Relaxed structures: Ba5Zn6

In Ba5Zn6, a fraction x of the Zn atoms was replaced by Cd. Every composition used one cell of 11 atoms with 6 of these sites, and the atoms and the lattice relaxed.

Ba5Zn4Cd2 (Amm2), relaxed in PBEsol:
{"group": "Amm2", "cell": {"a": 11.091, "b": 5.877, "c": 10.347}, "sites": [["Ba", "2a", 0, 0, 0.0023], ["Ba", "4c", 0.1987, 0, 0.3358], ["Ba", "4c", 0.3292, 0, 0.6652], ["Cd", "2a", 0, 0, 0.6711], ["Cd", "2b", 0.5, 0, 0.1797], ["Zn", "4c", 0.3232, 0, 0.9904], ["Zn", "4e", 0.5, 0.2318, 0.4153]]}

Ba5Zn3Cd3 (P-6m2), relaxed in PBEsol:
{"group": "P-6m2", "cell": {"a": 6.046, "c": 11.053}, "sites": [["Ba", "1e", "2/3", "1/3", 0], ["Ba", "2g", 0, 0, 0.3342], ["Ba", "2h", "1/3", "2/3", 0.1973], ["Cd", "1a", 0, 0, 0], ["Cd", "2i", "2/3", "1/3", 0.3274], ["Zn", "3k", 0.0492, 0.5246, 0.5]]}

Ba5ZnCd5 (Amm2), relaxed in PBEsol:
{"group": "Amm2", "cell": {"a": 11.361, "b": 6.143, "c": 10.518}, "sites": [["Ba", "2a", 0, 0, 0.9993], ["Ba", "4c", 0.1947, 0, 0.3336], ["Ba", "4c", 0.3286, 0, 0.6669], ["Cd", "2a", 0, 0, 0.6642], ["Cd", "4c", 0.3069, 0, 0.0069], ["Cd", "4e", 0.5, 0.2352, 0.4065], ["Zn", "2b", 0.5, 0, 0.1753]]}

Ba5Cd6 (P-6m2), relaxed in PBEsol:
{"group": "P-6m2", "cell": {"a": 6.144, "c": 11.497}, "sites": [["Ba", "1a", 0, 0, 0], ["Ba", "2h", "1/3", "2/3", 0.3264], ["Ba", "2i", "2/3", "1/3", 0.1935], ["Cd", "1c", "1/3", "2/3", 0], ["Cd", "2g", 0, 0, 0.2995], ["Cd", "3k", 0.3479, 0.1739, 0.5]]}
